Crystal record: Hf3S3TeSe2 (C2/m)

This crystal was built from HfSSe (P-3m1; itself made from HfS2 by substitution) by replacing 33.3% of the Se by Te in an ordered pattern.

Method
We optimised the atoms and lattice with plane-wave PBE+D3(BJ) in VASP, keeping the symmetry.

Computing times, on virtual CPUs of a shared server
Method | k-points | One run
PBE+D3(BJ) (VASP) | 6×6×3 | 3 min on 8 CPUs
One run is the wall time to compute the 18-atom cell from scratch, at fixed geometry with those k-points, plus any analysis of its bands, orbitals and charges, which differs between methods.

The density of states is a broadened average over interpolated bands, and can be 20% or more from the value at the Fermi level itself. The formation energy's elemental references include the S8 molecule.

Structure
The crystal is monoclinic (C2/m). Its primitive cell in fractional coordinates:
a, b, c = 6.366, 6.366, 12.176 Å; α, β, γ = 89.97°, 90.03°, 60.01°
S 0.3331 0.6663 0.8831
S 0.667 0.0002 0.8831
S 0.9992 0.3341 0.8833
S 0.3341 0.9992 0.1167
S 0.6663 0.3331 0.1169
S 0.0002 0.667 0.1169
Te 0.331 0.0024 0.6534
Te 0.0024 0.331 0.3466
Se 0.6697 0.3331 0.6321
Se 0.0002 0.6636 0.6321
Se 0.3331 0.6697 0.3679
Se 0.6636 0.0002 0.3679
Hf 0 0 0
Hf 0.3334 0.3334 0
Hf 0.6667 0.6667 0
Hf 0.9954 0.9954 0.5
Hf 0.3379 0.3379 0.5
Hf 0.6667 0.6667 0.5

Properties
Formation energy (eV/atom): PBE+D3(BJ) gives −1.410
Volume per atom (Å³): PBE+D3(BJ) gives 23.74
Density of states within 0.4 eV of E_F (states/eV per atom): PBE+D3(BJ) gives 0.16

It has no band gap in PBE+D3(BJ), and the states at the Fermi level are mainly Hf d and Se p.

Stability
Its PBE+D3(BJ) energy of mixing from HfSSe and HfSTe in the P-3m1 structure is +6 meV/atom.